Relaxed structures: Mo2SeTe3

One point defect at a time was put into Mo2SeTe3: Se-on-Te antisite (site 1 of 3); Te vacancy (site 2 of 3); O interstitial. The perfect cell has 36 atoms. Its lattice was held, and the atoms relaxed.

A neutral Se-on-Te antisite (site 1 of 3) in Mo2SeTe3 (P-3m1), 36-atom cell, relaxed in rev-vdW-DF2 (VASP):
{"group": "P31m", "cell": {"a": 6.021, "c": 27.664}, "sites": [["Mo", "1a", 0, 0, 0.371], ["Mo", "1a", 0, 0, 0.8864], ["Mo", "2b", "1/3", "2/3", 0.3706], ["Mo", "2b", "1/3", "2/3", 0.8863], ["Mo", "3c", 0, 0.6667, 0.6281], ["Mo", "3c", 0, 0.6741, 0.1159], ["Se", "1a", 0, 0, 0.056], ["Se", "1a", 0, 0, 0.1752], ["Se", "2b", "1/3", "2/3", 0.0585], ["Se", "3c", 0, 0.6665, 0.9444], ["Te", "1a", 0, 0, 0.5616], ["Te", "1a", 0, 0, 0.6945], ["Te", "2b", "1/3", "2/3", 0.1823], ["Te", "2b", "1/3", "2/3", 0.5616], ["Te", "2b", "1/3", "2/3", 0.6945], ["Te", "3c", 0, 0.6662, 0.4372], ["Te", "3c", 0, 0.6667, 0.8194], ["Te", "3c", 0, 0.6679, 0.3043]]}

A neutral Te vacancy (site 2 of 3) in Mo2SeTe3 (P-3m1), 36-atom cell, relaxed in rev-vdW-DF2 (VASP):
{"group": "P31m", "cell": {"a": 6.021, "c": 27.664}, "sites": [["Mo", "1a", 0, 0, 0.1129], ["Mo", "1a", 0, 0, 0.6291], ["Mo", "2b", "1/3", "2/3", 0.1131], ["Mo", "2b", "1/3", "2/3", 0.6287], ["Mo", "3c", 0, 0.3333, 0.8858], ["Mo", "3c", 0, 0.3571, 0.3714], ["Se", "1a", 0, 0, 0.9437], ["Se", "2b", "1/3", "2/3", 0.9437], ["Se", "3c", 0, 0.3337, 0.0551], ["Te", "1a", 0, 0, 0.3119], ["Te", "1a", 0, 0, 0.8189], ["Te", "2b", "1/3", "2/3", 0.3032], ["Te", "2b", "1/3", "2/3", 0.4401], ["Te", "2b", "1/3", "2/3", 0.8189], ["Te", "3c", 0, 0.3322, 0.5624], ["Te", "3c", 0, 0.3324, 0.18], ["Te", "3c", 0, 0.3338, 0.6952]]}

A neutral O interstitial in Mo2SeTe3 (P-3m1), 36-atom cell, relaxed in rev-vdW-DF2 (VASP):
{"group": "P31m", "cell": {"a": 6.021, "c": 27.664}, "sites": [["Mo", "3c", 0, 0.3333, 0.1143], ["Mo", "3c", 0, 0.3396, 0.6283], ["Mo", "3c", 0, 0.6665, 0.3702], ["Mo", "3c", 0, 0.6665, 0.8872], ["O", "1a", 0, 0, 0.6283], ["Se", "3c", 0, 0.3332, 0.9452], ["Se", "3c", 0, 0.6667, 0.0563], ["Te", "3c", 0, 0.3327, 0.4366], ["Te", "3c", 0, 0.3327, 0.8204], ["Te", "3c", 0, 0.3331, 0.3038], ["Te", "3c", 0, 0.6536, 0.5584], ["Te", "3c", 0, 0.6536, 0.6982], ["Te", "3c", 0, 0.6667, 0.1811]]}
